Computed properties of CsScCdBr6 (P312)

The starting structure is a calculated one from the Alexandria database (agm005070155).

How was it computed?
Our DFT code relaxed the cell in HSE06, with our DFT code's soft PAW datasets, plane waves to 420 eV, Gaussian smearing of 0.02 eV. A copy was also relaxed with r2SCAN (our DFT code) and the machine-learned potential MACE-MPA-0.

Computing times, on virtual CPUs of a shared AMD EPYC server
Method | k-points | One run
HSE06 (our DFT code) | 5×5×4 | 1.8 min on 4 CPUs
r2SCAN (our DFT code) | 5×5×4 | 82 s on 1 CPU
LAK (VASP) | 5×5×4 | not given
mBEEF (VASP) | 5×5×4 | not given
DD-r2SCANH (VASP) | 3×3×2 | not given
MACE-MPA-0 | n/a | under 1 s on 1 CPU
One run is the wall time to compute the 9-atom cell from scratch, at fixed geometry with those k-points, plus any analysis of its bands, orbitals and charges, which differs between methods. One run of DD-r2SCANH (VASP) leaves out the run for its permittivity.

The formation energy's elemental references include the Br2 molecule.

Where are the atoms?
The crystal is trigonal (P312). Its primitive cell in extended XYZ format, in Å:
9
Lattice="7.1052 0 0 -3.5526 6.1533 0 0 0 8.1653" pbc="T T T"
Sc 3.553 2.051 4.083
Br 2.658 0.084 2.526
Br 5.703 2.26 2.526
Br 2.297 3.809 2.526
Br 4.809 3.809 5.639
Br 4.447 0.084 5.639
Br 1.402 2.26 5.639
Cd 0 4.102 4.083
Cs 0 0 0

What is known of its stability?
At 0 K, HSE06 finds no imaginary vibration at the zone centre.

What does the calculation predict?
Band gap (eV): HSE06 gives 4.23, r2SCAN gives 3.41
Formation energy (eV/atom): HSE06 gives −1.711, r2SCAN gives −1.818, MACE-MPA-0 gives −1.653
Volume per atom (Å³): HSE06 gives 39.67, r2SCAN gives 39.20, MACE-MPA-0 gives 41.38
Bulk modulus (GPa): MACE-MPA-0 gives 12
Shear modulus (GPa): MACE-MPA-0 gives 5
Debye temperature from elasticity (K): MACE-MPA-0 gives 119

In HSE06 the gap is direct. The hybrid DD-r2SCANH in the program VASP disagrees on the band gap, giving 6.00 eV. LDA in the program GPAW disagrees on the volume per atom, giving 35.46 Å³.